Crystal record: Sr4SeS5 (Cm)

This crystal was modelled from Ba2Se3 (Cmc21) by replacing 83.3% of the Se by S in an ordered pattern, then replacing Ba by Sr.

Structure relaxed by r2SCAN in our DFT code. Also run on that structure: the hybrid HSE06 (VASP). Relaxed separately: PBEsol (our DFT code) and the machine-learned potential PET-OMAD-S.

Computing times, on virtual CPUs of a shared Intel Xeon server
Method | k-points | One run
r2SCAN (our DFT code) | 4×4×3 | 1.8 min on 1 CPU
PBEsol (our DFT code) | 4×4×3 | 65 s on 1 CPU
r2SCAN+D3(BJ)-ATM (our DFT code) | 4×4×3 | 87 s on 1 CPU
OFR2 (VASP) | 4×4×3 | not given
HSE06 (VASP) | 2×2×2 | not given
PET-OMAD-S | n/a | under 1 s on 1 CPU
One run is the wall time to compute the 10-atom cell from scratch, at fixed geometry with those k-points, plus any analysis of its bands, orbitals and charges, which differs between methods.

The formation energy's elemental references include the S8 molecule.

The crystal is monoclinic (Cm). Its primitive cell in fractional coordinates:
a, b, c = 5.86, 5.86, 7.715 Å; α, β, γ = 89.31°, 90.69°, 95.61°
S 0.9034 0.0966 0.8131
S 0.0993 0.9007 0.3102
S 0.7127 0.2873 0.2547
S 0.2887 0.7113 0.7527
S 0.5353 0.4647 0.7344
Se 0.4449 0.5551 0.2278
Sr 0.1045 0.3671 0.5016
Sr 0.8997 0.6215 0.9962
Sr 0.6329 0.8955 0.5016
Sr 0.3785 0.1003 0.9962

Property | r2SCAN | HSE06 | PBEsol | PET-OMAD-S
Band gap (eV) | 2.09 | 2.71 | 1.65 | n/a
Formation energy (eV/atom) | −1.836 | n/a | −1.638 | −1.634
Volume per atom (Å³) | 26.36 | n/a | 25.09 | 25.23
Mean static permittivity | 18.3 | n/a | 21.2 | n/a
Bulk modulus (GPa) | n/a | n/a | 45 | 43
Harmonic-mean hole mass (m_e) | 0.61 | n/a | 0.44 | n/a
Long-wavelength refractive index | 2.40 | n/a | 2.70 | n/a
Shear modulus (GPa) | n/a | n/a | 19 | 18

In r2SCAN the gap is nearly direct; the valence edge is mainly S p; the conduction edge is mainly S p and Se p.

At 0 K, r2SCAN finds no imaginary vibration at the zone centre, though PET-OMAD-S finds a vibration that is very soft or unstable.